Relaxed structures: TiMoGe4

In TiMoGe4, every Ti atom was replaced by Zr or W. Each began in the structure of TiMoGe4, and the atoms and the lattice relaxed within its symmetry.

ZrMoGe4 (F222), relaxed in r2SCAN (VASP):
{"group": "F222", "cell": {"a": 5.028, "b": 8.866, "c": 8.97}, "sites": [["Ge", "8g", 0, 0, 0.1552], ["Ge", "8h", 0.25, 0.25, 0.5966], ["Mo", "4c", 0.25, 0.25, 0.25], ["Zr", "4b", 0, 0, 0.5]]}

ZrMoGe4 (F222), relaxed in PBEsol (VASP):
{"group": "F222", "cell": {"a": 5.019, "b": 8.727, "c": 8.904}, "sites": [["Ge", "8f", 0, 0.1588, 0], ["Ge", "8i", 0.25, 0.0907, 0.25], ["Mo", "4d", 0.25, 0.25, 0.75], ["Zr", "4b", 0, 0, 0.5]]}

MoWGe4 (F222), relaxed in r2SCAN (VASP):
{"group": "F222", "cell": {"a": 4.784, "b": 8.442, "c": 8.991}, "sites": [["Ge", "8f", 0, 0.164, 0], ["Ge", "8i", 0.25, 0.0869, 0.25], ["Mo", "4d", 0.25, 0.25, 0.75], ["W", "4b", 0, 0, 0.5]]}

MoWGe4 (F222), relaxed in PBEsol (VASP):
{"group": "F222", "cell": {"a": 4.774, "b": 8.307, "c": 9.044}, "sites": [["Ge", "8f", 0, 0.1653, 0], ["Ge", "8i", 0.25, 0.0854, 0.25], ["Mo", "4d", 0.25, 0.25, 0.75], ["W", "4b", 0, 0, 0.5]]}

ZrMoGe4 (F222), held on the lattice of TiMoGe4, relaxed in r2SCAN (VASP):
{"group": "F222", "cell": {"a": 4.898, "b": 8.714, "c": 8.717}, "sites": [["Ge", "8f", 0, 0.1564, 0], ["Ge", "8i", 0.25, 0.095, 0.25], ["Mo", "4d", 0.25, 0.25, 0.75], ["Zr", "4b", 0, 0, 0.5]]}

ZrMoGe4 (F222), held on the lattice of TiMoGe4, relaxed in PBEsol (VASP):
{"group": "F222", "cell": {"a": 4.884, "b": 8.544, "c": 8.742}, "sites": [["Ge", "8f", 0, 0.159, 0], ["Ge", "8i", 0.25, 0.091, 0.25], ["Mo", "4d", 0.25, 0.25, 0.75], ["Zr", "4b", 0, 0, 0.5]]}
